Relaxed structures: BaSi2

In BaSi2, every Ba atom was replaced by Ca or Eu. Each began in the structure of BaSi2, and the atoms and the lattice relaxed within its symmetry.

BaSi2 (P6/mmm), relaxed in PBEsol+U (our DFT code):
{"group": "P6/mmm", "cell": {"a": 4.09, "c": 5.003}, "sites": [["Ba", "1a", 0, 0, 0], ["Si", "2d", "1/3", "2/3", 0.5]]}

BaSi2 (P6/mmm), relaxed in TM (VASP):
{"group": "P6/mmm", "cell": {"a": 4.081, "c": 5.028}, "sites": [["Ba", "1a", 0, 0, 0], ["Si", "2d", "1/3", "2/3", 0.5]]}

CaSi2 (P6/mmm), unstable to distortion according to a learned potential, relaxed in PBEsol+U (our DFT code):
{"group": "P6/mmm", "cell": {"a": 4.045, "c": 4.181}, "sites": [["Ca", "1a", 0, 0, 0], ["Si", "2d", "1/3", "2/3", 0.5]]}

CaSi2 (P6/mmm), unstable to distortion according to a learned potential, relaxed in TM (VASP):
{"group": "P6/mmm", "cell": {"a": 4.023, "c": 4.203}, "sites": [["Ca", "1a", 0, 0, 0], ["Si", "2d", "1/3", "2/3", 0.5]]}

EuSi2 (P6/mmm), spin-polarized, not the ground state, relaxed in PBEsol (VASP):
{"group": "P6/mmm", "cell": {"a": 4.055, "c": 4.077}, "sites": [["Eu", "1a", 0, 0, 0], ["Si", "2d", "1/3", "2/3", 0.5]]}

EuSi2 (P6/mmm), spin-polarized, not the ground state, relaxed in PBEsol+U (our DFT code):
{"group": "P6/mmm", "cell": {"a": 4.062, "c": 4.281}, "sites": [["Eu", "1a", 0, 0, 0], ["Si", "2d", "1/3", "2/3", 0.5]]}

EuSi2 (P6/mmm), spin-polarized, not the ground state, relaxed in r2SCAN (VASP):
{"group": "P6/mmm", "cell": {"a": 4.062, "c": 4.292}, "sites": [["Eu", "1a", 0, 0, 0], ["Si", "2d", "1/3", "2/3", 0.5]]}

EuSi2 (P6/mmm), spin-polarized, not the ground state, relaxed in HSE06 (our DFT code) (doubtful: it relaxed to a cell whose proportions differ from the given one's by over 8%):
{"group": "P6/mmm", "cell": {"a": 4.05, "c": 4.446}, "sites": [["Eu", "1a", 0, 0, 0], ["Si", "2d", "1/3", "2/3", 0.5]]}

CaSi2 (P6/mmm), held on the lattice of BaSi2, relaxed in PBEsol (VASP):
{"group": "P6/mmm", "cell": {"a": 4.091, "c": 5.003}, "sites": [["Ca", "1a", 0, 0, 0], ["Si", "2d", "1/3", "2/3", 0.5]]}

CaSi2 (P6/mmm), held on the lattice of BaSi2, relaxed in PBEsol+U (our DFT code):
{"group": "P6/mmm", "cell": {"a": 4.09, "c": 5.003}, "sites": [["Ca", "1a", 0, 0, 0], ["Si", "2d", "1/3", "2/3", 0.5]]}

CaSi2 (P6/mmm), held on the lattice of BaSi2, relaxed in TM (VASP):
{"group": "P6/mmm", "cell": {"a": 4.082, "c": 5.027}, "sites": [["Ca", "1a", 0, 0, 0], ["Si", "2d", "1/3", "2/3", 0.5]]}

CaSi2 (P6/mmm), held on the lattice of BaSi2, relaxed in r2SCAN (VASP):
{"group": "P6/mmm", "cell": {"a": 4.112, "c": 5.129}, "sites": [["Ca", "1a", 0, 0, 0], ["Si", "2d", "1/3", "2/3", 0.5]]}

CaSi2 (P6/mmm), held on the lattice of BaSi2, relaxed in HSE06 (our DFT code):
{"group": "P6/mmm", "cell": {"a": 4.101, "c": 5.091}, "sites": [["Ca", "1a", 0, 0, 0], ["Si", "2d", "1/3", "2/3", 0.5]]}
